Relaxed structures: MnCO3

In MnCO3, one Mn atom in 8 was replaced by Cu or Ga. All runs used one cell of 40 atoms, in which the atoms and the lattice relaxed.

Cu substituting for Mn in MnCO3 (R-3c), 1 in 8, spin-polarized, relaxed in PBEsol (VASP):
{"group": "R-3", "cell": {"a": 9.459, "c": 15.262}, "sites": [["C", "6c", 0, 0, 0.2496], ["C", "18f", 0.0026, 0.4998, 0.7505], ["Cu", "3a", 0, 0, 0], ["Mn", "3b", 0, 0, 0.5], ["Mn", "9d", 0, 0.5, 0.5], ["Mn", "9e", 0, 0.5, 0], ["O", "18f", 0.0011, 0.1374, 0.7502], ["O", "18f", 0.0025, 0.6368, 0.7494], ["O", "18f", 0.0266, 0.1945, 0.0851], ["O", "18f", 0.0299, 0.8318, 0.5829]]}

Ga substituting for Mn in MnCO3 (R-3c), 1 in 8, spin-polarized, relaxed in PBEsol (VASP):
{"group": "R-3", "cell": {"a": 9.508, "c": 15.467}, "sites": [["C", "6c", 0, 0, 0.2509], ["C", "18f", 0.001, 0.5009, 0.2488], ["Ga", "3a", 0, 0, 0], ["Mn", "3b", 0, 0, 0.5], ["Mn", "9d", 0, 0.5, 0.5], ["Mn", "9e", 0, 0.5, 0], ["O", "18f", 0.0005, 0.1366, 0.7491], ["O", "18f", 0.0011, 0.6362, 0.749], ["O", "18f", 0.0294, 0.1985, 0.0868], ["O", "18f", 0.0298, 0.8339, 0.583]]}
